Monoclinic Au5In from first principles

Au5In was modelled from Ag5In (C2/m) by replacing Ag by Au.

Method
PBEsol: plane-wave DFT (our DFT code), gave the structure
HSE06: hybrid DFT (our DFT code), relaxed for itself
PET-OMat-S: machine-learned potential, relaxed for itself
r2SCAN: meta-GGA DFT (our DFT code), relaxed for itself

Computing times, on virtual CPUs of a shared AMD EPYC server
Method | k-points | One run
PBEsol (our DFT code) | 9×9×8 | 74 s on 1 CPU
r2SCAN (our DFT code) | 9×9×8 | 74 s on 1 CPU
mBEEF (VASP) | 9×9×8 | not given
HSE06 (our DFT code) | 7×7×7 | 80 s on 6 CPUs
PET-OMat-S | n/a | under 1 s on 1 CPU
One run is the wall time to compute the 6-atom cell from scratch, at fixed geometry with those k-points, plus any analysis of its bands, orbitals and charges, which differs between methods.

HSE06 tends to make a metal's bands too wide and its moments too large, so a GGA is often nearer to measurement. The density of states is a broadened average over interpolated bands, and can be 20% or more from the value at the Fermi level itself.

Structure
data_Au5In
_symmetry_space_group_name_H-M 'C2/m'
_symmetry_Int_Tables_number 12
_cell_length_a 5.077
_cell_length_b 8.7
_cell_length_c 5.128
_cell_angle_alpha 90
_cell_angle_beta 111.1
_cell_angle_gamma 90
loop_
_atom_site_label
_atom_site_fract_x
_atom_site_fract_y
_atom_site_fract_z
Au1 0 0 0
Au2 0 0.3327 0
Au3 0 0.1658 0.5
In1 0 0.5 0.5

Properties
Property | PBEsol | HSE06 | PET-OMat-S | r2SCAN
Formation energy (eV/atom) | −0.089 | −0.100 | −0.095 | −0.091
Volume per atom (Å³) | 17.61 | 18.13 | 18.57 | 18.10
Bulk modulus (GPa) | 152 | n/a | 115 | 136
Density of states at E_F (states/eV per atom) | 0.30 | 0.23 | n/a | 0.28
Shear modulus (GPa) | 18 | n/a | 11 | 14
Debye temperature from elasticity (K) | 134 | n/a | 105 | 117
Highest phonon at Γ (cm⁻¹) | 148 | 145 | 137 | 140

It has no band gap in PBEsol. It has none in HSE06 either.

Stability
At 0 K, PBEsol finds no imaginary vibration at the zone centre.